Computed properties of In6PAs5 (P3m1)

This crystal was built from Ga6PAs5 (P3m1; itself made from GaAs by substitution) by replacing Ga by In.

Method
VASP relaxed the cell in PBE, with PBE PAW potentials (P, As, In_d), a 450 eV cutoff, Gaussian smearing of 0.02 eV. A copy was also relaxed with the machine-learned potential MACE-MPA-0.

Computing times, on virtual CPUs of a shared server
Method | k-points | One run
PBE (VASP) | 7×7×1 | 3.3 min on 1 CPU
r2SCAN (VASP) | 7×7×1 | 13 min on 2 CPUs
MACE-MPA-0 | n/a | under 1 s on 1 CPU
One run is the wall time to compute the 12-atom cell from scratch, at fixed geometry with those k-points, plus any analysis of its bands, orbitals and charges, which differs between methods.

The formation energy's elemental references include orthorhombic P.

Structure
data_In6PAs5
_symmetry_space_group_name_H-M 'P3m1'
_symmetry_Int_Tables_number 156
_cell_length_a 4.339
_cell_length_b 4.339
_cell_length_c 21.415
_cell_angle_alpha 90
_cell_angle_beta 90
_cell_angle_gamma 120
loop_
_atom_site_label
_atom_site_fract_x
_atom_site_fract_y
_atom_site_fract_z
P1 0.3333 0.6667 0.1252
In1 0.3333 0.6667 0.3309
In2 0.6667 0.3333 0.1627
In3 0.3333 0.6667 0.6675
In4 0.6667 0.3333 0.4992
In5 0.3333 0.6667 0.004
In6 0.6667 0.3333 0.8357
As1 0.6667 0.3333 0.2882
As2 0.3333 0.6667 0.4563
As3 0.6667 0.3333 0.6246
As4 0.3333 0.6667 0.7928
As5 0.6667 0.3333 0.961

Properties
Property | Method and value
Formation energy (eV/atom) | PBE gives −0.226, MACE-MPA-0 gives −0.249
Volume per atom (Å³) | PBE gives 29.10, MACE-MPA-0 gives 29.18
Bulk modulus (GPa) | MACE-MPA-0 gives 55

It has no band gap in PBE.

Stability
At 0 K, MACE-MPA-0 finds no imaginary vibration in a supercell of 48 atoms.